Relaxed structures: Y2AlSi2

In Y2AlSi2, every Y atom was replaced by La or Lu. Each began in the structure of Y2AlSi2, and the atoms and the lattice relaxed within its symmetry.

Y2AlSi2 (Immm), relaxed in AM05 (VASP):
{"group": "Immm", "cell": {"a": 4.048, "b": 5.643, "c": 8.661}, "sites": [["Al", "2b", 0, 0.5, 0.5], ["Si", "4g", 0, 0.2884, 0], ["Y", "4i", 0, 0, 0.2903]]}

Y2AlSi2 (Immm), relaxed in OFR2 (VASP):
{"group": "Immm", "cell": {"a": 4.054, "b": 5.7, "c": 8.67}, "sites": [["Al", "2b", 0, 0.5, 0.5], ["Si", "4g", 0, 0.2896, 0], ["Y", "4i", 0, 0, 0.2891]]}

Y2AlSi2 (Immm), relaxed in r2SCAN+SOC (our DFT code):
{"group": "Immm", "cell": {"a": 4.08, "b": 5.7, "c": 8.754}, "sites": [["Al", "2b", 0, 0.5, 0.5], ["Si", "4g", 0, 0.2897, 0], ["Y", "4i", 0, 0, 0.2896]]}

Y2AlSi2 (Immm), relaxed in HISS (our DFT code):
{"group": "Immm", "cell": {"a": 4.081, "b": 5.647, "c": 8.73}, "sites": [["Al", "2b", 0, 0.5, 0.5], ["Si", "4g", 0, 0.29, 0], ["Y", "4i", 0, 0, 0.2906]]}

La2AlSi2 (Immm), relaxed in AM05 (VASP):
{"group": "Immm", "cell": {"a": 4.198, "b": 5.713, "c": 9.429}, "sites": [["Al", "2b", 0, 0.5, 0.5], ["La", "4i", 0, 0, 0.2906], ["Si", "4g", 0, 0.2887, 0]]}

La2AlSi2 (Immm), relaxed in OFR2 (VASP):
{"group": "Immm", "cell": {"a": 4.229, "b": 5.793, "c": 9.423}, "sites": [["Al", "2b", 0, 0.5, 0.5], ["La", "4i", 0, 0, 0.2898], ["Si", "4g", 0, 0.2907, 0]]}

La2AlSi2 (Immm), relaxed in HISS (our DFT code):
{"group": "Immm", "cell": {"a": 4.253, "b": 5.782, "c": 9.5}, "sites": [["Al", "2b", 0, 0.5, 0.5], ["La", "4i", 0, 0, 0.2914], ["Si", "4g", 0, 0.2921, 0]]}

Lu2AlSi2 (Immm), relaxed in AM05 (VASP):
{"group": "Immm", "cell": {"a": 3.983, "b": 5.573, "c": 8.337}, "sites": [["Al", "2b", 0, 0.5, 0.5], ["Lu", "4i", 0, 0, 0.29], ["Si", "4g", 0, 0.2881, 0]]}

La2AlSi2 (Immm), held on the lattice of Y2AlSi2, relaxed in r2SCAN (our DFT code):
{"group": "Immm", "cell": {"a": 4.077, "b": 5.71, "c": 8.75}, "sites": [["Al", "2b", 0, 0.5, 0.5], ["La", "4i", 0, 0, 0.2895], ["Si", "4g", 0, 0.2861, 0]]}

La2AlSi2 (Immm), held on the lattice of Y2AlSi2, relaxed in PBEsol (our DFT code):
{"group": "Immm", "cell": {"a": 4.047, "b": 5.664, "c": 8.657}, "sites": [["Al", "2b", 0, 0.5, 0.5], ["La", "4i", 0, 0, 0.2892], ["Si", "4g", 0, 0.286, 0]]}

La2AlSi2 (Immm), held on the lattice of Y2AlSi2, relaxed in AM05 (VASP):
{"group": "Immm", "cell": {"a": 4.047, "b": 5.643, "c": 8.662}, "sites": [["Al", "2b", 0, 0.5, 0.5], ["La", "4i", 0, 0, 0.2895], ["Si", "4g", 0, 0.2861, 0]]}

La2AlSi2 (Immm), held on the lattice of Y2AlSi2, relaxed in r2SCAN+SOC (our DFT code):
{"group": "Immm", "cell": {"a": 4.08, "b": 5.7, "c": 8.755}, "sites": [["Al", "2b", 0, 0.5, 0.5], ["La", "4i", 0, 0, 0.2902], ["Si", "4g", 0, 0.2847, 0]]}

La2AlSi2 (Immm), held on the lattice of Y2AlSi2, relaxed in HSE06 (our DFT code):
{"group": "Immm", "cell": {"a": 4.084, "b": 5.679, "c": 8.725}, "sites": [["Al", "2b", 0, 0.5, 0.5], ["La", "4i", 0, 0, 0.2895], ["Si", "4g", 0, 0.2887, 0]]}
